Relaxed structures: CdHgCl2Br2

A uniaxial stress strained CdHgCl2Br2 along [010]. Positive strain is tensile. Indices refer to the conventional cell of the ordered crystal (P21/m). On the hexagonal axes of the simpler crystal in which Cl and Br aren't told apart, [010] is of the type <11-20>. The atoms and the rest of the lattice relaxed, so that the only stress is the imposed one.

CdHgCl2Br2 (P21/m), -1.6% uniaxial strain along [010], relaxed in PBE+D3(BJ) (GPAW):
{"group": "P2_1/m", "cell": {"a": 6.889, "b": 3.907, "c": 12.455, "beta": 99.04}, "sites": [["Br", "2e", 0.1217, 0.75, 0.1339], ["Br", "2e", 0.3814, 0.25, 0.3718], ["Cd", "2e", 0.2474, 0.75, 0.5013], ["Cl", "2e", 0.1158, 0.25, 0.6153], ["Cl", "2e", 0.3813, 0.75, 0.8787], ["Hg", "2e", 0.2504, 0.25, 0.9986]]}

CdHgCl2Br2 (P21/m), -0.8% uniaxial strain along [010], relaxed in PBE+D3(BJ) (GPAW):
{"group": "P2_1/m", "cell": {"a": 6.866, "b": 3.938, "c": 12.44, "beta": 99.3}, "sites": [["Br", "2e", 0.1211, 0.75, 0.1339], ["Br", "2e", 0.3802, 0.25, 0.3718], ["Cd", "2e", 0.2473, 0.75, 0.5011], ["Cl", "2e", 0.1171, 0.25, 0.6151], ["Cl", "2e", 0.3814, 0.75, 0.879], ["Hg", "2e", 0.2507, 0.25, 0.9991]]}

CdHgCl2Br2 (P21/m), +0.8% uniaxial strain along [010], relaxed in PBE+D3(BJ) (GPAW):
{"group": "P2_1/m", "cell": {"a": 6.813, "b": 4.002, "c": 12.426, "beta": 100.08}, "sites": [["Br", "2e", 0.1176, 0.75, 0.1339], ["Br", "2e", 0.3768, 0.25, 0.372], ["Cd", "2e", 0.247, 0.75, 0.5007], ["Cl", "2e", 0.1205, 0.25, 0.6147], ["Cl", "2e", 0.3838, 0.75, 0.8794], ["Hg", "2e", 0.2515, 0.25, 0.0004]]}

CdHgCl2Br2 (P21/m), +1.6% uniaxial strain along [010], relaxed in PBE+D3(BJ) (GPAW):
{"group": "P2_1/m", "cell": {"a": 6.784, "b": 4.034, "c": 12.452, "beta": 100.83}, "sites": [["Br", "2e", 0.1113, 0.75, 0.1343], ["Br", "2e", 0.3738, 0.25, 0.3722], ["Cd", "2e", 0.2468, 0.75, 0.5004], ["Cl", "2e", 0.1237, 0.25, 0.6143], ["Cl", "2e", 0.3889, 0.75, 0.8791], ["Hg", "2e", 0.2521, 0.25, 0.0014]]}

CdHgCl2Br2 (P21/m), +1.6% uniaxial strain along [010], other dimensions held, relaxed in PBE+D3(BJ) (GPAW):
{"group": "P2_1/m", "cell": {"a": 6.84, "b": 4.034, "c": 12.429, "beta": 99.63}, "sites": [["Br", "2e", 0.1151, 0.75, 0.133], ["Br", "2e", 0.379, 0.25, 0.3727], ["Cd", "2e", 0.2469, 0.75, 0.5004], ["Cl", "2e", 0.1189, 0.25, 0.6134], ["Cl", "2e", 0.3858, 0.75, 0.8807], ["Hg", "2e", 0.2515, 0.25, 0.0007]]}
